Relaxed structures: Sc4NiIn3

In Sc4NiIn3, the spins of the Ni atoms were started parallel, alternating in sign from one plane of Ni to the next, or absent. Indices refer to the conventional cell of the ordered crystal (P4/mmm). The atoms, the lattice and the sizes of the moments relaxed in each state.

Sc4NiIn3 (P4/mmm), spins ferromagnetic, relaxed in PBEsol (GPAW):
{"group": "P4/mmm", "cell": {"a": 3.187, "c": 15.705}, "sites": [["In", "1d", 0.5, 0.5, 0.5], ["In", "2h", 0.5, 0.5, 0.2324], ["Ni", "1c", 0.5, 0.5, 0], ["Sc", "2g", 0, 0, 0.0961], ["Sc", "2g", 0, 0, 0.3659]]}

Sc4NiIn3 (P4/mmm), spins ferromagnetic, relaxed in SOGGA11 (VASP):
{"group": "P4/mmm", "cell": {"a": 3.305, "c": 16.306}, "sites": [["In", "1d", 0.5, 0.5, 0.5], ["In", "2h", 0.5, 0.5, 0.2321], ["Ni", "1c", 0.5, 0.5, 0], ["Sc", "2g", 0, 0, 0.0954], ["Sc", "2g", 0, 0, 0.3652]]}

Sc4NiIn3 (started in P4/mmm), spins alternating (100) planes, relaxed in r2SCAN (VASP):
{"group": "Pmmm", "cell": {"a": 3.211, "b": 3.235, "c": 15.919}, "sites": [["In", "1h", 0.5, 0.5, 0.5], ["In", "2t", 0.5, 0.5, 0.2322], ["Ni", "1f", 0.5, 0.5, 0], ["Sc", "2q", 0, 0, 0.0955], ["Sc", "2q", 0, 0, 0.3652]]}

Sc4NiIn3 (started in P4/mmm), spins alternating (100) planes, relaxed in PBEsol (GPAW):
{"group": "Pmmm", "cell": {"a": 3.169, "b": 3.195, "c": 15.747}, "sites": [["In", "1h", 0.5, 0.5, 0.5], ["In", "2t", 0.5, 0.5, 0.2324], ["Ni", "1f", 0.5, 0.5, 0], ["Sc", "2q", 0, 0, 0.0959], ["Sc", "2q", 0, 0, 0.3654]]}

Sc4NiIn3 (started in P4/mmm), spins alternating (100) planes, relaxed in SOGGA11 (VASP):
{"group": "Pmmm", "cell": {"a": 3.292, "b": 3.316, "c": 16.271}, "sites": [["In", "1h", 0.5, 0.5, 0.5], ["In", "2t", 0.5, 0.5, 0.233], ["Ni", "1f", 0.5, 0.5, 0], ["Sc", "2q", 0, 0, 0.096], ["Sc", "2q", 0, 0, 0.3654]]}

Sc4NiIn3 (P4/mmm), spins alternating (110) planes, relaxed in r2SCAN (VASP):
{"group": "P4/mmm", "cell": {"a": 3.226, "c": 15.906}, "sites": [["In", "1d", 0.5, 0.5, 0.5], ["In", "2h", 0.5, 0.5, 0.2322], ["Ni", "1c", 0.5, 0.5, 0], ["Sc", "2g", 0, 0, 0.0955], ["Sc", "2g", 0, 0, 0.3654]]}

Sc4NiIn3 (P4/mmm), spins alternating (110) planes, relaxed in PBEsol (GPAW):
{"group": "P4/mmm", "cell": {"a": 3.185, "c": 15.727}, "sites": [["In", "1d", 0.5, 0.5, 0.5], ["In", "2h", 0.5, 0.5, 0.2323], ["Ni", "1c", 0.5, 0.5, 0], ["Sc", "2g", 0, 0, 0.096], ["Sc", "2g", 0, 0, 0.3656]]}

Sc4NiIn3 (P4/mmm), spins alternating (110) planes, relaxed in SOGGA11 (VASP):
{"group": "P4/mmm", "cell": {"a": 3.306, "c": 16.263}, "sites": [["In", "1d", 0.5, 0.5, 0.5], ["In", "2h", 0.5, 0.5, 0.233], ["Ni", "1c", 0.5, 0.5, 0], ["Sc", "2g", 0, 0, 0.0959], ["Sc", "2g", 0, 0, 0.3657]]}

Sc4NiIn3 (P4/mmm), no spin, relaxed in r2SCAN (VASP):
{"group": "P4/mmm", "cell": {"a": 3.225, "c": 15.899}, "sites": [["In", "1d", 0.5, 0.5, 0.5], ["In", "2h", 0.5, 0.5, 0.2321], ["Ni", "1c", 0.5, 0.5, 0], ["Sc", "2g", 0, 0, 0.0955], ["Sc", "2g", 0, 0, 0.3656]]}

Sc4NiIn3 (P4/mmm), no spin, relaxed in PBEsol (GPAW):
{"group": "P4/mmm", "cell": {"a": 3.187, "c": 15.706}, "sites": [["In", "1d", 0.5, 0.5, 0.5], ["In", "2h", 0.5, 0.5, 0.2324], ["Ni", "1c", 0.5, 0.5, 0], ["Sc", "2g", 0, 0, 0.0961], ["Sc", "2g", 0, 0, 0.3659]]}

Sc4NiIn3 (P4/mmm), no spin, relaxed in SOGGA11 (VASP):
{"group": "P4/mmm", "cell": {"a": 3.307, "c": 16.246}, "sites": [["In", "1d", 0.5, 0.5, 0.5], ["In", "2h", 0.5, 0.5, 0.2329], ["Ni", "1c", 0.5, 0.5, 0], ["Sc", "2g", 0, 0, 0.0959], ["Sc", "2g", 0, 0, 0.3659]]}
